Relaxed structures: ErYFe4

In ErYFe4, one Er atom in 4 was replaced by Zr or Lu. All runs used one cell of 24 atoms, in which the atoms and the lattice relaxed.

ErYFe4 (F-43m), spin-polarized, relaxed in PBE (VASP):
{"group": "F-43m", "cell": {"a": 7.233}, "sites": [["Er", "4b", 0, 0, 0.5], ["Fe", "16e", 0.1255, 0.1255, 0.8745], ["Y", "4c", 0.25, 0.25, 0.25]]}

Zr substituting for Er in ErYFe4 (F-43m), 1 in 4, spin-polarized, relaxed in PBE (VASP):
{"group": "P-43m", "cell": {"a": 7.209}, "sites": [["Er", "3d", 0, 0, 0.5], ["Fe", "4e", 0.1271, 0.1271, 0.8729], ["Fe", "12i", 0.1296, 0.3772, 0.6228], ["Y", "4e", 0.2485, 0.2485, 0.2485], ["Zr", "1b", 0.5, 0.5, 0.5]]}

Lu substituting for Er in ErYFe4 (F-43m), 1 in 4, spin-polarized, relaxed in PBE (VASP):
{"group": "P-43m", "cell": {"a": 7.224}, "sites": [["Er", "3d", 0, 0, 0.5], ["Fe", "4e", 0.126, 0.126, 0.874], ["Fe", "12i", 0.1273, 0.3756, 0.6244], ["Lu", "1b", 0.5, 0.5, 0.5], ["Y", "4e", 0.2488, 0.2488, 0.2488]]}
